LuNbO4 (P21/c)

This crystal was modelled from ScTaO4 (P21/c) by replacing Ta by Nb, then replacing Sc by Lu.

Method
We optimised the atoms and lattice with plane-wave r2SCAN in our DFT code, keeping the symmetry. We then ran the hybrid HSE06 (our DFT code) on the result. For comparison we relaxed it with PBEsol (our DFT code).

Computing times, on virtual CPUs of a shared AMD EPYC server
Method | k-points | One run
r2SCAN (our DFT code) | 5×5×5 | 65 s on 1 CPU
PBEsol (our DFT code) | 5×5×5 | 40 s on 1 CPU
r2SCAN+D3(BJ)-ATM (our DFT code) | 5×5×5 | 36 s on 1 CPU
MVS (VASP) | 5×5×5 | not given
HSE06 (our DFT code) | 3×3×3 | 40 s on 1 CPU
RS-DDH (our DFT code) | 3×3×3 | 47 s on 1 CPU
One run is the wall time to compute the 12-atom cell from scratch, at fixed geometry with those k-points, plus any analysis of its bands, orbitals and charges, which differs between methods. One run of RS-DDH (our DFT code) leaves out the run for its permittivity.

Structure
The crystal is monoclinic (P21/c). Its primitive cell in fractional coordinates:
a, b, c = 5.805, 4.907, 5.768 Å; α, β, γ = 90°, 111.55°, 90°
O 0.1746 0.1677 0.3763
O 0.8254 0.8323 0.6237
O 0.8254 0.6677 0.1237
O 0.1746 0.3323 0.8763
O 0.3725 0.7106 0.6776
O 0.6275 0.2894 0.3224
O 0.6275 0.2106 0.8224
O 0.3725 0.7894 0.1776
Lu 0 0 0
Lu 0 0.5 0.5
Nb 0.5 0 0.5
Nb 0.5 0.5 0

Stability
At 0 K, r2SCAN finds it unstable, with imaginary vibration at the zone centre (down to 137i cm⁻¹).

Properties
Property | Method and value
Band gap (eV) | r2SCAN gives 2.53, HSE06 gives 3.56, PBEsol gives 2.15
Formation energy (eV/atom) | r2SCAN gives −3.340, PBEsol gives −3.119
Volume per atom (Å³) | r2SCAN gives 12.74, PBEsol gives 12.62
Bulk modulus (GPa) | PBEsol gives 189
Harmonic-mean hole mass (m_e) | r2SCAN gives 0.94
Long-wavelength refractive index | r2SCAN gives 2.26, PBEsol gives 2.37

In r2SCAN the gap is direct; the valence edge is mainly O p and Lu f; the conduction edge is mainly Nb d.

Experiment
A sample of this composition has been made, with a cell that fits C2/c (Fulle et al., 2016).